Relaxed structures: EuAgSeF

A uniaxial stress strained EuAgSeF along [110]. Positive strain is tensile. The atoms and the rest of the lattice relaxed, so that the only stress is the imposed one.

EuAgSeF (P4/nmm), spin-polarized, relaxed in SOGGA (VASP):
{"group": "P4/nmm", "origin": 2, "cell": {"a": 4.043, "c": 9.023}, "sites": [["Ag", "2a", 0.25, 0.75, 0], ["Eu", "2c", 0.25, 0.25, 0.6586], ["F", "2b", 0.25, 0.75, 0.5], ["Se", "2c", 0.25, 0.25, 0.2054]]}

EuAgSeF (P4/nmm), spin-polarized, relaxed in r2SCAN (our DFT code):
{"group": "P4/nmm", "origin": 2, "cell": {"a": 4.115, "c": 9.319}, "sites": [["Ag", "2a", 0.25, 0.75, 0], ["Eu", "2c", 0.25, 0.25, 0.6525], ["F", "2b", 0.25, 0.75, 0.5], ["Se", "2c", 0.25, 0.25, 0.2026]]}

EuAgSeF (P4/nmm), spin-polarized, relaxed in HSE06 (our DFT code):
{"group": "P4/nmm", "origin": 2, "cell": {"a": 4.172, "c": 9.31}, "sites": [["Ag", "2a", 0.25, 0.75, 0], ["Eu", "2c", 0.25, 0.25, 0.6516], ["F", "2b", 0.25, 0.75, 0.5], ["Se", "2c", 0.25, 0.25, 0.1963]]}

EuAgSeF (P4/nmm), +1% uniaxial strain along [110], spin-polarized, relaxed in PBEsol (our DFT code):
{"group": "Cmme", "cell": {"a": 5.736, "b": 5.802, "c": 9.06}, "sites": [["Ag", "4a", 0.25, 0, 0], ["Eu", "4g", 0, 0.25, 0.3435], ["F", "4b", 0.25, 0, 0.5], ["Se", "4g", 0, 0.25, 0.7955]]}

EuAgSeF (P4/nmm), +1% uniaxial strain along [110], spin-polarized, relaxed in SOGGA (VASP):
{"group": "Cmme", "cell": {"a": 5.711, "b": 5.775, "c": 8.973}, "sites": [["Ag", "4a", 0.25, 0, 0], ["Eu", "4g", 0, 0.25, 0.3415], ["F", "4b", 0.25, 0, 0.5], ["Se", "4g", 0, 0.25, 0.7947]]}

EuAgSeF (P4/nmm), +1% uniaxial strain along [110], spin-polarized, relaxed in r2SCAN (our DFT code):
{"group": "Cmme", "cell": {"a": 5.807, "b": 5.878, "c": 9.275}, "sites": [["Ag", "4a", 0.25, 0, 0], ["Eu", "4g", 0, 0.25, 0.3477], ["F", "4b", 0.25, 0, 0.5], ["Se", "4g", 0, 0.25, 0.7975]]}

EuAgSeF (P4/nmm), +1% uniaxial strain along [110], spin-polarized, relaxed in HSE06 (our DFT code):
{"group": "Cmme", "cell": {"a": 5.884, "b": 5.958, "c": 9.269}, "sites": [["Ag", "4a", 0.25, 0, 0], ["Eu", "4g", 0, 0.25, 0.3486], ["F", "4b", 0.25, 0, 0.5], ["Se", "4g", 0, 0.25, 0.8037]]}

EuAgSeF (P4/nmm), +2% uniaxial strain along [110], spin-polarized, relaxed in PBEsol (our DFT code):
{"group": "Cmme", "cell": {"a": 5.727, "b": 5.859, "c": 9.013}, "sites": [["Ag", "4a", 0.25, 0, 0], ["Eu", "4g", 0, 0.25, 0.3437], ["F", "4b", 0.25, 0, 0.5], ["Se", "4g", 0, 0.25, 0.7956]]}

EuAgSeF (P4/nmm), +2% uniaxial strain along [110], spin-polarized, relaxed in SOGGA (VASP):
{"group": "Cmme", "cell": {"a": 5.704, "b": 5.832, "c": 8.924}, "sites": [["Ag", "4a", 0.25, 0, 0], ["Eu", "4g", 0, 0.25, 0.3416], ["F", "4b", 0.25, 0, 0.5], ["Se", "4g", 0, 0.25, 0.7948]]}

EuAgSeF (P4/nmm), +2% uniaxial strain along [110], spin-polarized, relaxed in r2SCAN (our DFT code):
{"group": "Cmme", "cell": {"a": 5.795, "b": 5.936, "c": 9.232}, "sites": [["Ag", "4a", 0.25, 0, 0], ["Eu", "4g", 0, 0.25, 0.3479], ["F", "4b", 0.25, 0, 0.5], ["Se", "4g", 0, 0.25, 0.7976]]}

EuAgSeF (P4/nmm), +2% uniaxial strain along [110], spin-polarized, relaxed in HSE06 (our DFT code):
{"group": "Cmme", "cell": {"a": 5.869, "b": 6.017, "c": 9.231}, "sites": [["Ag", "4a", 0.25, 0, 0], ["Eu", "4g", 0, 0.25, 0.3488], ["F", "4b", 0.25, 0, 0.5], ["Se", "4g", 0, 0.25, 0.8038]]}

EuAgSeF (P4/nmm), +3% uniaxial strain along [110], spin-polarized, relaxed in PBEsol (our DFT code):
{"group": "Cmme", "cell": {"a": 5.719, "b": 5.917, "c": 8.965}, "sites": [["Ag", "4a", 0.25, 0, 0], ["Eu", "4g", 0, 0.25, 0.3439], ["F", "4b", 0.25, 0, 0.5], ["Se", "4g", 0, 0.25, 0.7958]]}

EuAgSeF (P4/nmm), +3% uniaxial strain along [110], spin-polarized, relaxed in SOGGA (VASP):
{"group": "Cmme", "cell": {"a": 5.697, "b": 5.889, "c": 8.875}, "sites": [["Ag", "4a", 0.25, 0, 0], ["Eu", "4g", 0, 0.25, 0.3419], ["F", "4b", 0.25, 0, 0.5], ["Se", "4g", 0, 0.25, 0.795]]}

EuAgSeF (P4/nmm), +3% uniaxial strain along [110], spin-polarized, relaxed in r2SCAN (our DFT code):
{"group": "Cmme", "cell": {"a": 5.784, "b": 5.994, "c": 9.189}, "sites": [["Ag", "4a", 0.25, 0, 0], ["Eu", "4g", 0, 0.25, 0.3481], ["F", "4b", 0.25, 0, 0.5], ["Se", "4g", 0, 0.25, 0.7978]]}

EuAgSeF (P4/nmm), +3% uniaxial strain along [110], spin-polarized, relaxed in HSE06 (our DFT code):
{"group": "Cmme", "cell": {"a": 5.855, "b": 6.076, "c": 9.193}, "sites": [["Ag", "4a", 0.25, 0, 0], ["Eu", "4g", 0, 0.25, 0.349], ["F", "4b", 0.25, 0, 0.5], ["Se", "4g", 0, 0.25, 0.8039]]}

EuAgSeF (P4/nmm), +3% uniaxial strain along [110], other dimensions held, spin-polarized, relaxed in PBEsol (our DFT code):
{"group": "Cmme", "cell": {"a": 5.744, "b": 5.917, "c": 9.108}, "sites": [["Ag", "4a", 0.25, 0, 0], ["Eu", "4g", 0, 0.25, 0.3449], ["F", "4b", 0.25, 0, 0.5], ["Se", "4g", 0, 0.25, 0.7973]]}

EuAgSeF (P4/nmm), +3% uniaxial strain along [110], other dimensions held, spin-polarized, relaxed in SOGGA (VASP):
{"group": "Cmme", "cell": {"a": 5.718, "b": 5.889, "c": 9.022}, "sites": [["Ag", "4a", 0.25, 0, 0], ["Eu", "4g", 0, 0.25, 0.3429], ["F", "4b", 0.25, 0, 0.5], ["Se", "4g", 0, 0.25, 0.7965]]}

EuAgSeF (P4/nmm), +3% uniaxial strain along [110], other dimensions held, spin-polarized, relaxed in r2SCAN (our DFT code):
{"group": "Cmme", "cell": {"a": 5.819, "b": 5.994, "c": 9.319}, "sites": [["Ag", "4a", 0.25, 0, 0], ["Eu", "4g", 0, 0.25, 0.3491], ["F", "4b", 0.25, 0, 0.5], ["Se", "4g", 0, 0.25, 0.799]]}

EuAgSeF (P4/nmm), +3% uniaxial strain along [110], other dimensions held, spin-polarized, relaxed in HSE06 (our DFT code):
{"group": "Cmme", "cell": {"a": 5.899, "b": 6.076, "c": 9.309}, "sites": [["Ag", "4a", 0.25, 0, 0], ["Eu", "4g", 0, 0.25, 0.3499], ["F", "4b", 0.25, 0, 0.5], ["Se", "4g", 0, 0.25, 0.8052]]}
